Crystal record: CoNi3B2 (Fmm2)

The starting structure is that of Ni2B (I4/mcm), with 1/4 of the Ni replaced by Co in one ordered arrangement.

Method
PBEsol: plane-wave DFT (VASP), gave the structure
PET-OMat-S: machine-learned potential, relaxed for itself
r2SCAN: meta-GGA DFT (Quantum ESPRESSO), at the PBEsol geometry

Computing times, on virtual CPUs of a shared server
Method | k-points | One run
PBEsol (VASP) | 12×12×12 | not given
r2SCAN (Quantum ESPRESSO) | 12×12×12 | 22 min on 16 CPUs
PET-OMat-S | n/a | under 1 s on 1 CPU
One run is the wall time to compute the 6-atom cell from scratch, at fixed geometry with those k-points, plus any analysis of its bands, orbitals and charges, which differs between methods.

The density of states is a broadened average over interpolated bands, and can be 20% or more from the value at the Fermi level itself. Bulk CoNi3B2 was computed with parallel spins. At its relaxed geometry under PBEsol, one antiparallel start ends within 15 meV per magnetic atom, so the true order is left open.

Structure
The crystal is orthorhombic (Fmm2). Its primitive cell in POSCAR format:
CoNi3B2
1.0
-3.4827 3.4759 0
-3.4827 0 2.0924
0 3.4759 2.0924
B Co Ni
2 1 3
Direct
0.7482 0.7482 0.7518
0.2482 0.2482 0.2518
0.6703 0.6703 0.3297
0.8313 0.1678 0.8322
0.1678 0.8313 0.1687
0.3343 0.3343 0.6657

Properties
Property | PBEsol | PET-OMat-S | r2SCAN
Formation energy (eV/atom) | −0.329 | −0.260 | n/a
Spin moment per atom (μB) | 0.11 | n/a | 0.26
Volume per atom (Å³) | 8.44 | 8.69 | n/a
Bulk modulus (GPa) | n/a | 257 | n/a
Density of states at E_F (states/eV per atom) | 0.73 | n/a | 0.53

It has no band gap in PBEsol, and the states at the Fermi level are mainly Ni d and Co d.

Stability
At 0 K, PET-OMat-S finds no imaginary vibration in a supercell of 48 atoms.